Relaxed structures: Mg3NiF8

The amount of O in Mg3NiF8 was varied, by putting it in place of one F atom (site 2 of 4) in cells of 24 and 12 atoms. In each cell the atoms and the lattice relaxed.

Mg3NiF8 (P2/m), spin-polarized, relaxed in PBE (CP2K):
{"group": "P2/m", "cell": {"a": 4.716, "b": 3.147, "c": 9.44, "beta": 90.28}, "sites": [["F", "2m", 0.3026, 0, 0.0975], ["F", "2m", 0.307, 0, 0.5981], ["F", "2n", 0.1909, 0.5, 0.3484], ["F", "2n", 0.1996, 0.5, 0.8471], ["Mg", "1h", 0.5, 0.5, 0.5], ["Mg", "2m", 0.0073, 0, 0.75], ["Ni", "1e", 0.5, 0.5, 0]]}

Mg3NiF8 (P2/m), spin-polarized, relaxed in revPBE (SIESTA):
{"group": "P2/m", "cell": {"a": 4.758, "b": 3.157, "c": 9.494, "beta": 90.26}, "sites": [["F", "2m", 0.3046, 0, 0.0985], ["F", "2m", 0.3058, 0, 0.598], ["F", "2n", 0.1933, 0.5, 0.3478], ["F", "2n", 0.1948, 0.5, 0.848], ["Mg", "1h", 0.5, 0.5, 0.5], ["Mg", "2m", 0.002, 0, 0.7501], ["Ni", "1e", 0.5, 0.5, 0]]}

O substituting for F (site 2 of 4) in Mg3NiF8 (P2/m), 6.25% O, spin-polarized, relaxed in PBEsol (VASP):
24
Lattice="4.6299 3.0612 0.0087 -4.6299 3.0612 -0.0087 0.0175 3.0612 9.2823" pbc="T T T"
F -1.387 3.059 0.878
F 3.243 3.063 0.886
F 0.931 1.531 1.408
F 0.948 4.592 1.374
Mg 0.011 3.066 2.335
Mg 0.011 6.117 2.335
O -0.918 4.592 3.223
F 3.721 4.592 3.22
F 1.39 3.071 3.754
F 1.39 6.112 3.754
Mg -2.308 4.592 4.644
Mg 2.327 4.592 4.637
F -1.42 3.047 5.587
F -1.42 6.137 5.587
F -3.716 4.592 6.056
F 0.907 4.592 6.058
Mg 0.004 3.061 6.948
Mg 0.004 6.123 6.948
F -0.886 4.592 7.879
F -0.883 7.653 7.885
F -3.2 6.123 8.356
F 1.43 6.122 8.365
Ni -2.29 4.592 9.272
Ni -2.293 7.653 9.272

O substituting for F (site 2 of 4) in Mg3NiF8 (P2/m), 6.25% O, spin-polarized, relaxed in revPBE (SIESTA):
24
Lattice="4.7751 3.1603 0.0023 -4.7751 3.1603 -0.0023 0.0046 3.1603 9.5132" pbc="T T T"
F -1.442 3.163 0.92
F 3.333 3.157 0.922
F 0.955 1.58 1.44
F 0.961 4.741 1.416
Mg 0.024 3.154 2.364
Mg 0.024 6.327 2.364
O -0.951 4.741 3.307
F 3.859 4.741 3.298
F 1.438 3.176 3.841
F 1.438 6.305 3.841
Mg -2.421 4.741 4.784
Mg 2.407 4.741 4.753
F -1.483 3.158 5.721
F -1.483 6.323 5.721
F -3.874 4.741 6.208
F 0.91 4.741 6.198
Mg -0.009 3.164 7.138
Mg -0.009 6.317 7.138
F -0.91 4.741 8.085
F -0.909 7.901 8.08
F -3.3 6.32 8.562
F 1.475 6.321 8.564
Ni -2.375 4.741 9.508
Ni -2.373 7.901 9.497

O substituting for F (site 2 of 4) in Mg3NiF8 (P2/m), 12.5% O, spin-polarized, relaxed in PBEsol (VASP):
12
Lattice="0 3.0679 0 4.635 0 -0.0008 0.0014 0 -9.3186" pbc="T T T"
F 3.261 0 -8.456
F 0.969 1.534 -7.937
Mg 0.019 0 -6.988
O 3.706 1.534 -6.093
F 1.36 0 -5.535
Mg 2.31 1.534 -4.647
F 3.183 0 -3.682
F 0.887 1.534 -3.231
Mg 4.624 0 -2.344
F 3.741 1.534 -1.4
F 1.424 0 -0.928
Ni 2.332 1.534 -0.015

O substituting for F (site 2 of 4) in Mg3NiF8 (P2/m), 12.5% O, spin-polarized, relaxed in revPBE (SIESTA):
12
Lattice="0 3.1669 0 4.7856 0 -0.009 0.0179 0 -9.546" pbc="T T T"
F 3.371 0 -8.645
F 1.007 1.583 -8.127
Mg 0.055 0 -7.193
O 3.848 1.583 -6.246
F 1.421 0 -5.673
Mg 2.38 1.583 -4.745
F 3.281 0 -3.782
F 0.892 1.583 -3.324
Mg 4.775 0 -2.391
F 3.884 1.583 -1.437
F 1.488 0 -0.967
Ni 2.412 1.583 -0.026
